Relaxed structures: TiWRu2

In TiWRu2, every Ru atom was replaced by Co, Ni, Cu or Rh. Each began in the structure of TiWRu2, and the atoms and the lattice relaxed within its symmetry.

TiWRu2 (P4/mmm), unstable to distortion according to a learned potential, relaxed in WC (GPAW):
{"group": "P4/mmm", "cell": {"a": 2.954, "c": 6.602}, "sites": [["Ru", "2g", 0, 0, 0.2333], ["Ti", "1c", 0.5, 0.5, 0], ["W", "1d", 0.5, 0.5, 0.5]]}

TiWRu2 (P4/mmm), unstable to distortion according to a learned potential, relaxed in MS2 (VASP):
{"group": "P4/mmm", "cell": {"a": 2.952, "c": 6.566}, "sites": [["Ru", "2g", 0, 0, 0.234], ["Ti", "1c", 0.5, 0.5, 0], ["W", "1d", 0.5, 0.5, 0.5]]}

TiWRh2 (P4/mmm), relaxed in WC (GPAW):
{"group": "P4/mmm", "cell": {"a": 2.788, "c": 7.496}, "sites": [["Rh", "2g", 0, 0, 0.2491], ["Ti", "1c", 0.5, 0.5, 0], ["W", "1d", 0.5, 0.5, 0.5]]}

TiWRh2 (P4/mmm), relaxed in MS2 (VASP):
{"group": "P4/mmm", "cell": {"a": 2.775, "c": 7.49}, "sites": [["Rh", "2g", 0, 0, 0.2506], ["Ti", "1c", 0.5, 0.5, 0], ["W", "1d", 0.5, 0.5, 0.5]]}

TiWNi2 (P4/mmm), held on the lattice of TiWRu2, relaxed in PBEsol (VASP):
{"group": "P4/mmm", "cell": {"a": 2.949, "c": 6.583}, "sites": [["Ni", "2g", 0, 0, 0.2364], ["Ti", "1c", 0.5, 0.5, 0], ["W", "1d", 0.5, 0.5, 0.5]]}
